Tetragonal MgLaGa2Al from first principles

The starting structure is a calculated one from the Open Quantum Materials Database.

How was it computed?
Structure relaxed by r2SCAN in our DFT code. Relaxed separately: PBEsol (our DFT code) and the machine-learned potential MACE-MPA-0.

Computing times, on virtual CPUs of a shared AMD EPYC server
Method | k-points | One run
r2SCAN (our DFT code) | 10×10×10 | 51 s on 1 CPU
r2SCAN (VASP) | 10×10×10 | not given
PBEsol (our DFT code) | 10×10×10 | 28 s on 1 CPU
v2-sregTM (VASP) | 10×10×10 | not given
r2SCAN+SOC (our DFT code) | 10×10×10 | 1.9 min on 1 CPU
HSE06 (our DFT code) | 10×10×10 | 64 s on 8 CPUs
MACE-MPA-0 | n/a | under 1 s on 1 CPU
One run is the wall time to compute the 5-atom cell from scratch, at fixed geometry with those k-points, plus any analysis of its bands, orbitals and charges, which differs between methods.

The density of states is a broadened average over interpolated bands, and can be 20% or more from the value at the Fermi level itself.

Where are the atoms?
The crystal is tetragonal (I-4m2). Its primitive cell in extended XYZ format, in Å:
5
Lattice="-4.3578 0 0 0 4.3578 0 2.1789 -2.1789 -5.6282" pbc="T T T"
Mg 0 2.179 -2.814
Al -2.179 0 -2.814
Ga -2.179 2.179 -1.248
Ga 0 0 -4.38
La 0 0 0

What is known of its stability?
At 0 K, PBEsol finds no imaginary vibration at the zone centre.

What does the calculation predict?
Formation energy (eV/atom): r2SCAN gives −0.555, PBEsol gives −0.501, MACE-MPA-0 gives −0.502
Volume per atom (Å³): r2SCAN gives 21.38, PBEsol gives 20.89, MACE-MPA-0 gives 21.59
Bulk modulus (GPa): PBEsol gives 69, MACE-MPA-0 gives 68
Density of states at E_F (states/eV per atom): r2SCAN gives 0.46, PBEsol gives 0.49
Shear modulus (GPa): PBEsol gives 43, MACE-MPA-0 gives 43
Debye temperature from elasticity (K): PBEsol gives 345, MACE-MPA-0 gives 346
Highest phonon at Γ (cm⁻¹): PBEsol gives 283, MACE-MPA-0 gives 258

It has no band gap in r2SCAN, and the states at the Fermi level are mainly La d and Ga p. It has none in HSE06 either.